Orthorhombic Al2B4P5N from first principles

Al2B4P5N was modelled from AlB2N3 (I-4m2; itself made from BN by substitution) by replacing 83.3% of the N by P in an ordered pattern.

Method
r2SCAN: meta-GGA DFT (VASP), gave the structure
PBEsol: plane-wave DFT (GPAW), relaxed for itself
MACE-MPA-0: machine-learned potential, relaxed for itself

Computing times, on virtual CPUs of a shared server
Method | k-points | One run
r2SCAN (VASP) | 8×8×8 | not given
r2SCAN (GPAW) | 8×8×8 | 15 min on 8 CPUs
PBEsol (GPAW) | 8×8×8 | 4.8 min on 8 CPUs
r2SCAN+rVV10 (VASP) | 8×8×8 | not given
MACE-MPA-0 | n/a | under 1 s on 1 CPU
One run is the wall time to compute the 12-atom cell from scratch, at fixed geometry with those k-points, plus any analysis of its bands, orbitals and charges, which differs between methods.

The formation energy's elemental references include orthorhombic P.

Structure
The crystal is orthorhombic (C222). Its primitive cell in extended XYZ format, in Å:
12
Lattice="-3.2721 3.2721 0 -3.261 -3.261 0 1.6305 1.6305 7.3167" pbc="T T T"
B -1.629 1.426 4.622
B -1.638 -1.42 4.622
B -0.21 0.008 2.695
B -3.056 -0.002 2.695
P -1.639 3.269 3.658
P -3.269 1.639 1.632
P -3.264 -1.628 1.547
P -3.269 1.639 5.685
P -0.003 1.633 5.77
N -1.633 0.003 3.658
Al -4.836 1.575 0
Al -1.703 1.703 0

Properties
Property | Method and value
Band gap (eV) | r2SCAN gives 0.65, PBEsol gives 0.10
Formation energy (eV/atom) | r2SCAN gives −0.201, PBEsol gives −0.159, MACE-MPA-0 gives −0.199
Volume per atom (Å³) | r2SCAN gives 13.01, PBEsol gives 12.87, MACE-MPA-0 gives 13.05
Bulk modulus (GPa) | MACE-MPA-0 gives 119

In r2SCAN the gap is nearly direct in this ordered cell; the valence edge is mainly P p; the conduction edge is mainly B p and P s.

Stability
At 0 K, MACE-MPA-0 finds no imaginary vibration in a supercell of 48 atoms. Its r2SCAN energy of mixing from AlB2N3 and AlB2P3 in the I-4m2 structure is +288 meV/atom.